Relaxed structures: Ta2Ru3Pd3

In Ta2Ru3Pd3, one Pd atom in 12 (next to 2 Pd, 6 Ru and 4 Ta) was replaced by Ni, Zn or Pt. All runs used one cell of 32 atoms, in which the atoms and the lattice relaxed.

Ta2Ru3Pd3 (Pmmm), relaxed in optPBE-vdW (VASP):
{"group": "Pmmm", "cell": {"a": 3.931, "b": 4.035, "c": 7.669}, "sites": [["Pd", "1g", 0, 0.5, 0.5], ["Pd", "2t", 0.5, 0.5, 0.2494], ["Ru", "1b", 0.5, 0, 0], ["Ru", "1d", 0.5, 0, 0.5], ["Ru", "1e", 0, 0.5, 0], ["Ta", "2q", 0, 0, 0.2437]]}

Ta2Ru3Pd3 (Pmmm), relaxed in r2SCAN+rVV10 (our DFT code):
{"group": "Pmmm", "cell": {"a": 3.879, "b": 3.988, "c": 7.565}, "sites": [["Pd", "1g", 0, 0.5, 0.5], ["Pd", "2t", 0.5, 0.5, 0.2498], ["Ru", "1b", 0.5, 0, 0], ["Ru", "1d", 0.5, 0, 0.5], ["Ru", "1e", 0, 0.5, 0], ["Ta", "2q", 0, 0, 0.2442]]}

Ni substituting for Pd (next to 2 Pd, 6 Ru and 4 Ta) in Ta2Ru3Pd3 (Pmmm), 1 in 12, relaxed in r2SCAN (our DFT code):
{"group": "Fmm2", "cell": {"a": 7.982, "b": 15.53, "c": 15.13}, "sites": [["Ni", "4a", 0, 0, 0.5011], ["Pd", "4a", 0, 0, 0.0004], ["Pd", "4a", 0, 0, 0.2494], ["Pd", "4a", 0, 0, 0.7504], ["Pd", "8c", 0, 0.1234, 0.3766], ["Pd", "8c", 0, 0.1248, 0.8752], ["Pd", "8c", 0, 0.2494, 0.9999], ["Pd", "8c", 0, 0.2498, 0.7499], ["Ru", "8b", 0.25, 0.25, 0.1249], ["Ru", "8b", 0.25, 0.25, 0.3748], ["Ru", "8c", 0, 0.1237, 0.6234], ["Ru", "8c", 0, 0.125, 0.1249], ["Ru", "8d", 0.2469, 0, 0.6235], ["Ru", "8d", 0.2471, 0, 0.3771], ["Ta", "16e", 0.2462, 0.1233, 0.5027], ["Ta", "16e", 0.2497, 0.1253, 0.2468]]}

Ni substituting for Pd (next to 2 Pd, 6 Ru and 4 Ta) in Ta2Ru3Pd3 (Pmmm), 1 in 12, relaxed in PBEsol (our DFT code):
{"group": "Fmm2", "cell": {"a": 7.921, "b": 15.445, "c": 15.103}, "sites": [["Ni", "4a", 0, 0, 0.5011], ["Pd", "4a", 0, 0, 0.0004], ["Pd", "4a", 0, 0, 0.2493], ["Pd", "4a", 0, 0, 0.7504], ["Pd", "8c", 0, 0.1235, 0.3765], ["Pd", "8c", 0, 0.1248, 0.8752], ["Pd", "8c", 0, 0.2495, 0], ["Pd", "8c", 0, 0.2498, 0.7498], ["Ru", "8b", 0.25, 0.25, 0.1248], ["Ru", "8b", 0.25, 0.25, 0.3749], ["Ru", "8c", 0, 0.1237, 0.6236], ["Ru", "8c", 0, 0.1249, 0.1248], ["Ru", "8d", 0.2469, 0, 0.6237], ["Ru", "8d", 0.2472, 0, 0.3769], ["Ta", "16e", 0.2464, 0.1233, 0.5025], ["Ta", "16e", 0.2497, 0.1253, 0.2471]]}

Ni substituting for Pd (next to 2 Pd, 6 Ru and 4 Ta) in Ta2Ru3Pd3 (Pmmm), 1 in 12, relaxed in optPBE-vdW (VASP):
{"group": "Fmm2", "cell": {"a": 8.047, "b": 15.691, "c": 15.302}, "sites": [["Ni", "4a", 0, 0, 0.5014], ["Pd", "4a", 0, 0, 0.0006], ["Pd", "4a", 0, 0, 0.2492], ["Pd", "4a", 0, 0, 0.7503], ["Pd", "8c", 0, 0.1235, 0.3765], ["Pd", "8c", 0, 0.1248, 0.8752], ["Pd", "8c", 0, 0.2494, 0.0001], ["Pd", "8c", 0, 0.2498, 0.7496], ["Ru", "8b", 0.25, 0.25, 0.1249], ["Ru", "8b", 0.25, 0.25, 0.3747], ["Ru", "8c", 0, 0.1237, 0.6235], ["Ru", "8c", 0, 0.125, 0.1249], ["Ru", "8d", 0.2469, 0, 0.6236], ["Ru", "8d", 0.2471, 0, 0.3771], ["Ta", "16e", 0.2463, 0.1233, 0.5028], ["Ta", "16e", 0.2496, 0.1254, 0.2468]]}

Ni substituting for Pd (next to 2 Pd, 6 Ru and 4 Ta) in Ta2Ru3Pd3 (Pmmm), 1 in 12, relaxed in r2SCAN+rVV10 (our DFT code):
{"group": "Fmm2", "cell": {"a": 7.955, "b": 15.479, "c": 15.09}, "sites": [["Ni", "4a", 0, 0, 0.501], ["Pd", "4a", 0, 0, 0.0004], ["Pd", "4a", 0, 0, 0.2494], ["Pd", "4a", 0, 0, 0.7505], ["Pd", "8c", 0, 0.1234, 0.3766], ["Pd", "8c", 0, 0.1248, 0.8752], ["Pd", "8c", 0, 0.2494, 0.9999], ["Pd", "8c", 0, 0.2498, 0.7499], ["Ru", "8b", 0.25, 0.25, 0.1249], ["Ru", "8b", 0.25, 0.25, 0.3749], ["Ru", "8c", 0, 0.1237, 0.6235], ["Ru", "8c", 0, 0.125, 0.1248], ["Ru", "8d", 0.2469, 0, 0.6236], ["Ru", "8d", 0.2472, 0, 0.377], ["Ta", "16e", 0.2463, 0.1233, 0.5026], ["Ta", "16e", 0.2497, 0.1253, 0.247]]}

Ni substituting for Pd (next to 2 Pd, 6 Ru and 4 Ta) in Ta2Ru3Pd3 (Pmmm), 1 in 12, relaxed in HSE06 (our DFT code):
{"group": "Fmm2", "cell": {"a": 7.965, "b": 15.485, "c": 15.048}, "sites": [["Ni", "4a", 0, 0, 0.501], ["Pd", "4a", 0, 0, 0.0005], ["Pd", "4a", 0, 0, 0.2495], ["Pd", "4a", 0, 0, 0.7503], ["Pd", "8c", 0, 0.1235, 0.3767], ["Pd", "8c", 0, 0.1248, 0.8752], ["Pd", "8c", 0, 0.2495, 0.9999], ["Pd", "8c", 0, 0.2498, 0.7498], ["Ru", "8b", 0.25, 0.25, 0.1249], ["Ru", "8b", 0.25, 0.25, 0.3748], ["Ru", "8c", 0, 0.1237, 0.6234], ["Ru", "8c", 0, 0.125, 0.1249], ["Ru", "8d", 0.2472, 0, 0.6236], ["Ru", "8d", 0.2474, 0, 0.377], ["Ta", "16e", 0.2465, 0.1234, 0.503], ["Ta", "16e", 0.2497, 0.1254, 0.2466]]}

Zn substituting for Pd (next to 2 Pd, 6 Ru and 4 Ta) in Ta2Ru3Pd3 (Pmmm), 1 in 12, relaxed in r2SCAN (our DFT code):
{"group": "Fmm2", "cell": {"a": 8.026, "b": 15.65, "c": 15.026}, "sites": [["Pd", "4a", 0, 0, 0.0007], ["Pd", "4a", 0, 0, 0.2502], ["Pd", "4a", 0, 0, 0.7488], ["Pd", "8c", 0, 0.1241, 0.3767], ["Pd", "8c", 0, 0.1251, 0.8745], ["Pd", "8c", 0, 0.2499, 0.0002], ["Pd", "8c", 0, 0.25, 0.7498], ["Ru", "8b", 0.25, 0.25, 0.1254], ["Ru", "8b", 0.25, 0.25, 0.3747], ["Ru", "8c", 0, 0.1248, 0.1255], ["Ru", "8c", 0, 0.1249, 0.6236], ["Ru", "8d", 0.248, 0, 0.6232], ["Ru", "8d", 0.2498, 0, 0.3769], ["Ta", "16e", 0.2472, 0.1264, 0.0031], ["Ta", "16e", 0.2497, 0.1249, 0.2466], ["Zn", "4a", 0, 0, 0.5007]]}

Zn substituting for Pd (next to 2 Pd, 6 Ru and 4 Ta) in Ta2Ru3Pd3 (Pmmm), 1 in 12, relaxed in PBEsol (our DFT code):
{"group": "Fmm2", "cell": {"a": 7.964, "b": 15.553, "c": 15.008}, "sites": [["Pd", "4a", 0, 0, 0.0007], ["Pd", "4a", 0, 0, 0.2502], ["Pd", "4a", 0, 0, 0.7489], ["Pd", "8c", 0, 0.1243, 0.3765], ["Pd", "8c", 0, 0.1251, 0.8746], ["Pd", "8c", 0, 0.2499, 0.7497], ["Pd", "8c", 0, 0.25, 0.5002], ["Ru", "8b", 0.25, 0.25, 0.1253], ["Ru", "8b", 0.25, 0.25, 0.3747], ["Ru", "8c", 0, 0.1248, 0.6238], ["Ru", "8c", 0, 0.1249, 0.1254], ["Ru", "8d", 0.2482, 0, 0.6235], ["Ru", "8d", 0.2499, 0, 0.3767], ["Ta", "16e", 0.2473, 0.1263, 0.0029], ["Ta", "16e", 0.2496, 0.1249, 0.2469], ["Zn", "4a", 0, 0, 0.5007]]}

Zn substituting for Pd (next to 2 Pd, 6 Ru and 4 Ta) in Ta2Ru3Pd3 (Pmmm), 1 in 12, relaxed in optPBE-vdW (VASP):
{"group": "Fmm2", "cell": {"a": 8.095, "b": 15.802, "c": 15.199}, "sites": [["Pd", "4a", 0, 0, 0.0008], ["Pd", "4a", 0, 0, 0.2502], ["Pd", "4a", 0, 0, 0.7486], ["Pd", "8c", 0, 0.1242, 0.3767], ["Pd", "8c", 0, 0.1251, 0.8745], ["Pd", "8c", 0, 0.25, 0.0003], ["Pd", "8c", 0, 0.25, 0.7496], ["Ru", "8b", 0.25, 0.25, 0.1254], ["Ru", "8b", 0.25, 0.25, 0.3746], ["Ru", "8c", 0, 0.1247, 0.6235], ["Ru", "8c", 0, 0.1248, 0.1255], ["Ru", "8d", 0.2482, 0, 0.6234], ["Ru", "8d", 0.25, 0, 0.8768], ["Ta", "16e", 0.247, 0.1264, 0.0032], ["Ta", "16e", 0.2497, 0.1249, 0.2465], ["Zn", "4a", 0, 0, 0.5007]]}

Zn substituting for Pd (next to 2 Pd, 6 Ru and 4 Ta) in Ta2Ru3Pd3 (Pmmm), 1 in 12, relaxed in r2SCAN+rVV10 (our DFT code):
{"group": "Fmm2", "cell": {"a": 7.998, "b": 15.597, "c": 14.988}, "sites": [["Pd", "4a", 0, 0, 0.0006], ["Pd", "4a", 0, 0, 0.2503], ["Pd", "4a", 0, 0, 0.7489], ["Pd", "8c", 0, 0.1242, 0.3766], ["Pd", "8c", 0, 0.1251, 0.8745], ["Pd", "8c", 0, 0.2499, 0.0001], ["Pd", "8c", 0, 0.2499, 0.7498], ["Ru", "8b", 0.25, 0.25, 0.1253], ["Ru", "8b", 0.25, 0.25, 0.3747], ["Ru", "8c", 0, 0.1248, 0.6237], ["Ru", "8c", 0, 0.1249, 0.1255], ["Ru", "8d", 0.248, 0, 0.6233], ["Ru", "8d", 0.2497, 0, 0.3769], ["Ta", "16e", 0.2473, 0.1263, 0.003], ["Ta", "16e", 0.2497, 0.1249, 0.2468], ["Zn", "4a", 0, 0, 0.5006]]}

Zn substituting for Pd (next to 2 Pd, 6 Ru and 4 Ta) in Ta2Ru3Pd3 (Pmmm), 1 in 12, relaxed in HSE06 (our DFT code):
{"group": "Fmm2", "cell": {"a": 8.013, "b": 15.616, "c": 14.936}, "sites": [["Pd", "4a", 0, 0, 0.2495], ["Pd", "4a", 0, 0, 0.4993], ["Pd", "4a", 0, 0, 0.7514], ["Pd", "8c", 0, 0.1243, 0.1235], ["Pd", "8c", 0, 0.1252, 0.6258], ["Pd", "8c", 0, 0.2499, 0.2503], ["Pd", "8c", 0, 0.2499, 0.4996], ["Ru", "8b", 0.25, 0.25, 0.1253], ["Ru", "8b", 0.25, 0.25, 0.3746], ["Ru", "8c", 0, 0.1246, 0.3741], ["Ru", "8c", 0, 0.1252, 0.8762], ["Ru", "8d", 0.2481, 0, 0.8771], ["Ru", "8d", 0.2499, 0, 0.1234], ["Ta", "16e", 0.2465, 0.1266, 0.4966], ["Ta", "16e", 0.2499, 0.1249, 0.7537], ["Zn", "4a", 0, 0, 0.9992]]}

Pt substituting for Pd (next to 2 Pd, 6 Ru and 4 Ta) in Ta2Ru3Pd3 (Pmmm), 1 in 12, relaxed in r2SCAN (our DFT code):
{"group": "Fmm2", "cell": {"a": 8.001, "b": 15.56, "c": 15.196}, "sites": [["Pd", "4a", 0, 0, 0.0001], ["Pd", "4a", 0, 0, 0.2494], ["Pd", "4a", 0, 0, 0.7501], ["Pd", "8c", 0, 0.1249, 0.8751], ["Pd", "8c", 0, 0.1251, 0.3747], ["Pd", "8c", 0, 0.2499, 0.25], ["Pd", "8c", 0, 0.2499, 0.0001], ["Pt", "4a", 0, 0, 0.5003], ["Ru", "8b", 0.25, 0.25, 0.1251], ["Ru", "8b", 0.25, 0.25, 0.3751], ["Ru", "8c", 0, 0.125, 0.1249], ["Ru", "8c", 0, 0.1252, 0.6251], ["Ru", "8d", 0.2496, 0, 0.1252], ["Ru", "8d", 0.2498, 0, 0.375], ["Ta", "16e", 0.2497, 0.125, 0.503], ["Ta", "16e", 0.2498, 0.125, 0.7468]]}

Pt substituting for Pd (next to 2 Pd, 6 Ru and 4 Ta) in Ta2Ru3Pd3 (Pmmm), 1 in 12, relaxed in PBEsol (our DFT code):
{"group": "Fmm2", "cell": {"a": 7.942, "b": 15.477, "c": 15.16}, "sites": [["Pd", "4a", 0, 0, 0.0001], ["Pd", "4a", 0, 0, 0.2494], ["Pd", "4a", 0, 0, 0.75], ["Pd", "8c", 0, 0.1249, 0.8751], ["Pd", "8c", 0, 0.1251, 0.3748], ["Pd", "8c", 0, 0.2499, 0.2499], ["Pd", "8c", 0, 0.2499, 0.0001], ["Pt", "4a", 0, 0, 0.5003], ["Ru", "8b", 0.25, 0.25, 0.1252], ["Ru", "8b", 0.25, 0.25, 0.375], ["Ru", "8c", 0, 0.125, 0.125], ["Ru", "8c", 0, 0.1252, 0.625], ["Ru", "8d", 0.2496, 0, 0.1251], ["Ru", "8d", 0.2499, 0, 0.375], ["Ta", "16e", 0.2498, 0.125, 0.7471], ["Ta", "16e", 0.2499, 0.1251, 0.5028]]}

Pt substituting for Pd (next to 2 Pd, 6 Ru and 4 Ta) in Ta2Ru3Pd3 (Pmmm), 1 in 12, relaxed in optPBE-vdW (VASP):
{"group": "Fmm2", "cell": {"a": 8.068, "b": 15.72, "c": 15.362}, "sites": [["Pd", "4a", 0, 0, 0.0003], ["Pd", "4a", 0, 0, 0.2493], ["Pd", "4a", 0, 0, 0.7499], ["Pd", "8c", 0, 0.1249, 0.8751], ["Pd", "8c", 0, 0.1252, 0.3747], ["Pd", "8c", 0, 0.2499, 0.2498], ["Pd", "8c", 0, 0.2499, 0.0003], ["Pt", "4a", 0, 0, 0.5005], ["Ru", "8b", 0.25, 0.25, 0.1251], ["Ru", "8b", 0.25, 0.25, 0.3751], ["Ru", "8c", 0, 0.125, 0.1249], ["Ru", "8c", 0, 0.1252, 0.6251], ["Ru", "8d", 0.2496, 0, 0.1252], ["Ru", "8d", 0.2498, 0, 0.375], ["Ta", "16e", 0.2498, 0.1251, 0.5031], ["Ta", "16e", 0.2498, 0.125, 0.7468]]}

Pt substituting for Pd (next to 2 Pd, 6 Ru and 4 Ta) in Ta2Ru3Pd3 (Pmmm), 1 in 12, relaxed in r2SCAN+rVV10 (our DFT code):
{"group": "Fmm2", "cell": {"a": 7.974, "b": 15.51, "c": 15.155}, "sites": [["Pd", "4a", 0, 0, 0.0001], ["Pd", "4a", 0, 0, 0.2495], ["Pd", "4a", 0, 0, 0.7501], ["Pd", "8c", 0, 0.1249, 0.8751], ["Pd", "8c", 0, 0.1251, 0.3747], ["Pd", "8c", 0, 0.2499, 0.25], ["Pd", "8c", 0, 0.2499, 0], ["Pt", "4a", 0, 0, 0.5002], ["Ru", "8b", 0.25, 0.25, 0.1251], ["Ru", "8b", 0.25, 0.25, 0.375], ["Ru", "8c", 0, 0.125, 0.1249], ["Ru", "8c", 0, 0.1252, 0.6251], ["Ru", "8d", 0.2496, 0, 0.1252], ["Ru", "8d", 0.2499, 0, 0.375], ["Ta", "16e", 0.2498, 0.125, 0.5029], ["Ta", "16e", 0.2498, 0.125, 0.747]]}

Pt substituting for Pd (next to 2 Pd, 6 Ru and 4 Ta) in Ta2Ru3Pd3 (Pmmm), 1 in 12, relaxed in HSE06 (our DFT code):
{"group": "Fmm2", "cell": {"a": 7.981, "b": 15.512, "c": 15.118}, "sites": [["Pd", "4a", 0, 0, 0.0002], ["Pd", "4a", 0, 0, 0.2495], ["Pd", "4a", 0, 0, 0.75], ["Pd", "8c", 0, 0.1249, 0.8751], ["Pd", "8c", 0, 0.125, 0.3748], ["Pd", "8c", 0, 0.2498, 0.25], ["Pd", "8c", 0, 0.2499, 0.0001], ["Pt", "4a", 0, 0, 0.5003], ["Ru", "8b", 0.25, 0.25, 0.1252], ["Ru", "8b", 0.25, 0.25, 0.3751], ["Ru", "8c", 0, 0.125, 0.1249], ["Ru", "8c", 0, 0.1252, 0.6251], ["Ru", "8d", 0.2497, 0, 0.1252], ["Ru", "8d", 0.2498, 0, 0.3751], ["Ta", "16e", 0.2497, 0.125, 0.5032], ["Ta", "16e", 0.2498, 0.125, 0.7466]]}
